Relaxed structures: W5Mo2C7

A uniaxial stress strained W5Mo2C7 along [001]. Positive strain is tensile. Indices refer to the conventional cell of the ordered crystal (Cm). On the hexagonal axes of the simpler crystal in which Mo and W aren't told apart, [001] is of the type <20-23>. The atoms and the rest of the lattice relaxed, so that the only stress is the imposed one.

W5Mo2C7 (Cm), +1.2% uniaxial strain along [001], relaxed in r2SCAN:
{"group": "Cm", "cell": {"a": 7.567, "b": 2.904, "c": 13.342, "beta": 91.73}, "sites": [["C", "2a", 0.0714, 0.5, 0.4522], ["C", "2a", 0.1434, 0, 0.7383], ["C", "2a", 0.2149, 0.5, 0.0235], ["C", "2a", 0.2851, 0, 0.3095], ["C", "2a", 0.3573, 0.5, 0.5952], ["C", "2a", 0.4293, 0, 0.8807], ["C", "2a", 0.4996, 0.5, 0.167], ["Mo", "2a", 0.0003, 0, 0.0002], ["Mo", "2a", 0.2857, 0, 0.1424], ["W", "2a", 0.0705, 0.5, 0.2855], ["W", "2a", 0.1427, 0, 0.5715], ["W", "2a", 0.2144, 0.5, 0.8577], ["W", "2a", 0.3566, 0.5, 0.4285], ["W", "2a", 0.4289, 0, 0.7144]]}

W5Mo2C7 (Cm), +1.2% uniaxial strain along [001], relaxed in PBE:
{"group": "Cm", "cell": {"a": 7.592, "b": 2.913, "c": 13.382, "beta": 91.71}, "sites": [["C", "2a", 0.0714, 0.5, 0.4521], ["C", "2a", 0.1434, 0, 0.7384], ["C", "2a", 0.2149, 0.5, 0.0236], ["C", "2a", 0.2851, 0, 0.3093], ["C", "2a", 0.3573, 0.5, 0.5952], ["C", "2a", 0.4294, 0, 0.8809], ["C", "2a", 0.4995, 0.5, 0.1667], ["Mo", "2a", 0.0003, 0, 0.0004], ["Mo", "2a", 0.2856, 0, 0.1423], ["W", "2a", 0.0705, 0.5, 0.2854], ["W", "2a", 0.1427, 0, 0.5715], ["W", "2a", 0.2144, 0.5, 0.8579], ["W", "2a", 0.3566, 0.5, 0.4284], ["W", "2a", 0.4289, 0, 0.7145]]}

W5Mo2C7 (Cm), +2.4% uniaxial strain along [001], relaxed in r2SCAN:
{"group": "Cm", "cell": {"a": 7.553, "b": 2.896, "c": 13.5, "beta": 91.87}, "sites": [["C", "2a", 0.0714, 0.5, 0.4523], ["C", "2a", 0.1435, 0, 0.7382], ["C", "2a", 0.2151, 0.5, 0.0233], ["C", "2a", 0.2851, 0, 0.3097], ["C", "2a", 0.3574, 0.5, 0.5952], ["C", "2a", 0.4295, 0, 0.8805], ["C", "2a", 0.4997, 0.5, 0.167], ["Mo", "2a", 0.0003, 0, 0.0001], ["Mo", "2a", 0.2855, 0, 0.1425], ["W", "2a", 0.0703, 0.5, 0.2857], ["W", "2a", 0.1426, 0, 0.5715], ["W", "2a", 0.2144, 0.5, 0.8576], ["W", "2a", 0.3564, 0.5, 0.4286], ["W", "2a", 0.4288, 0, 0.7144]]}

W5Mo2C7 (Cm), +2.4% uniaxial strain along [001], relaxed in PBE:
{"group": "Cm", "cell": {"a": 7.578, "b": 2.904, "c": 13.541, "beta": 91.86}, "sites": [["C", "2a", 0.0715, 0.5, 0.4522], ["C", "2a", 0.1436, 0, 0.7383], ["C", "2a", 0.2151, 0.5, 0.0234], ["C", "2a", 0.2851, 0, 0.3095], ["C", "2a", 0.3574, 0.5, 0.5952], ["C", "2a", 0.4296, 0, 0.8808], ["C", "2a", 0.4997, 0.5, 0.1668], ["Mo", "2a", 0.0002, 0, 0.0003], ["Mo", "2a", 0.2855, 0, 0.1424], ["W", "2a", 0.0703, 0.5, 0.2855], ["W", "2a", 0.1426, 0, 0.5715], ["W", "2a", 0.2144, 0.5, 0.8579], ["W", "2a", 0.3564, 0.5, 0.4285], ["W", "2a", 0.4288, 0, 0.7145]]}

W5Mo2C7 (Cm), +3.6% uniaxial strain along [001], relaxed in r2SCAN:
{"group": "Cm", "cell": {"a": 7.537, "b": 2.889, "c": 13.658, "beta": 92.0}, "sites": [["C", "2a", 0.0715, 0.5, 0.4524], ["C", "2a", 0.1437, 0, 0.7382], ["C", "2a", 0.2153, 0.5, 0.0232], ["C", "2a", 0.2852, 0, 0.3099], ["C", "2a", 0.3575, 0.5, 0.5953], ["C", "2a", 0.4297, 0, 0.8804], ["C", "2a", 0.4999, 0.5, 0.1672], ["Mo", "2a", 0.0003, 0, 0], ["Mo", "2a", 0.2854, 0, 0.1424], ["W", "2a", 0.07, 0.5, 0.2857], ["W", "2a", 0.1424, 0, 0.5715], ["W", "2a", 0.2143, 0.5, 0.8575], ["W", "2a", 0.3562, 0.5, 0.4286], ["W", "2a", 0.4286, 0, 0.7143]]}

W5Mo2C7 (Cm), +3.6% uniaxial strain along [001], relaxed in PBE:
{"group": "Cm", "cell": {"a": 7.562, "b": 2.897, "c": 13.7, "beta": 91.99}, "sites": [["C", "2a", 0.0716, 0.5, 0.4523], ["C", "2a", 0.1437, 0, 0.7383], ["C", "2a", 0.2153, 0.5, 0.0233], ["C", "2a", 0.2852, 0, 0.3097], ["C", "2a", 0.3575, 0.5, 0.5953], ["C", "2a", 0.4298, 0, 0.8807], ["C", "2a", 0.4998, 0.5, 0.1669], ["Mo", "2a", 0.0002, 0, 0.0001], ["Mo", "2a", 0.2853, 0, 0.1423], ["W", "2a", 0.07, 0.5, 0.2855], ["W", "2a", 0.1424, 0, 0.5715], ["W", "2a", 0.2143, 0.5, 0.8577], ["W", "2a", 0.3562, 0.5, 0.4285], ["W", "2a", 0.4286, 0, 0.7144]]}

W5Mo2C7 (Cm), +3.6% uniaxial strain along [001], other dimensions held, relaxed in r2SCAN:
{"group": "Cm", "cell": {"a": 7.58, "b": 2.916, "c": 13.658, "beta": 91.72}, "sites": [["C", "2a", 0.0714, 0.5, 0.4525], ["C", "2a", 0.1434, 0, 0.7382], ["C", "2a", 0.2151, 0.5, 0.0232], ["C", "2a", 0.2851, 0, 0.31], ["C", "2a", 0.3573, 0.5, 0.5953], ["C", "2a", 0.4294, 0, 0.8804], ["C", "2a", 0.4998, 0.5, 0.1673], ["Mo", "2a", 0.0004, 0, 0.9999], ["Mo", "2a", 0.2856, 0, 0.1424], ["W", "2a", 0.0703, 0.5, 0.2857], ["W", "2a", 0.1426, 0, 0.5714], ["W", "2a", 0.2144, 0.5, 0.8574], ["W", "2a", 0.3565, 0.5, 0.4286], ["W", "2a", 0.4288, 0, 0.7142]]}

W5Mo2C7 (Cm), +3.6% uniaxial strain along [001], other dimensions held, relaxed in PBE:
{"group": "Cm", "cell": {"a": 7.605, "b": 2.922, "c": 13.7, "beta": 91.6}, "sites": [["C", "2a", 0.0714, 0.5, 0.4523], ["C", "2a", 0.1435, 0, 0.7383], ["C", "2a", 0.2151, 0.5, 0.0234], ["C", "2a", 0.2852, 0, 0.3097], ["C", "2a", 0.3573, 0.5, 0.5953], ["C", "2a", 0.4294, 0, 0.8806], ["C", "2a", 0.4997, 0.5, 0.1671], ["Mo", "2a", 0.0003, 0, 0.0001], ["Mo", "2a", 0.2856, 0, 0.1423], ["W", "2a", 0.0703, 0.5, 0.2855], ["W", "2a", 0.1426, 0, 0.5714], ["W", "2a", 0.2143, 0.5, 0.8577], ["W", "2a", 0.3565, 0.5, 0.4285], ["W", "2a", 0.4287, 0, 0.7143]]}
